Crystal record: Ni2CoGaO6 (R3)

This crystal was derived from Cr2CoGaO6 (R3) by replacing Cr by Ni.

The geometry is from PBEsol (Quantum ESPRESSO, 100 Ry cutoff) under symmetry constraints. Single-point runs followed with the hybrid HSE06 (VASP) and AM05+U (VASP; U = 3.7 eV on Cr d, U = 4 eV on Co d, U = 6.4 eV on Ni d).

Computing times, on virtual CPUs of a shared Intel Xeon server
Method | k-points | One run
PBEsol (Quantum ESPRESSO) | 6×6×6 | 7 min on 8 CPUs
AM05+U (VASP) | 6×6×6 | not given
HLE17 (VASP) | 6×6×6 | not given
B3PW91 (VASP) | 3×3×3 | not given
HSE06 (VASP) | 3×3×3 | not given
G0W0@r2SCAN (VASP) | 4×4×4 | not given
evGW@r2SCAN (VASP) | 4×4×4 | not given
One run is the wall time to compute the 10-atom cell from scratch, at fixed geometry with those k-points, plus any analysis of its bands, orbitals and charges, which differs between methods.

The spins were started parallel, and another order may lie lower.

The crystal is trigonal (R3). Its primitive cell in POSCAR format:
Ni2CoGaO6
1.0
2.4251 1.4001 4.379
-2.4251 1.4001 4.379
0 -2.8002 4.379
O Ni Co Ga
6 2 1 1
Direct
0.2023 0.6014 0.9181
0.6014 0.9181 0.2023
0.9181 0.2023 0.6014
0.1026 0.715 0.3887
0.715 0.3887 0.1026
0.3887 0.1026 0.715
0.7995 0.7995 0.7995
0.3115 0.3115 0.3115
0.9994 0.9994 0.9994
0.5145 0.5145 0.5145

Method | Band gap (eV) | Formation energy (eV/atom) | Spin moment per atom (μB) | Volume per atom (Å³)
PBEsol | 0.13 | −1.154 | 0.20 | 8.92
HSE06 | 1.33 | n/a | 0.20 | n/a
AM05+U | 0.00 | n/a | 0.40 | n/a

The PBEsol gap is so narrow that the bands may be crossed or inverted. The machine-learned potential MACE-MPA-0 disagrees on the volume per atom, giving 9.56 Å³. PBEsol+DMFT in the program w2dynamics has no result, as its Monte Carlo chains stayed in different states.

At 0 K, the machine-learned potential MACE-MPA-0 finds no imaginary vibration in a supercell of 80 atoms.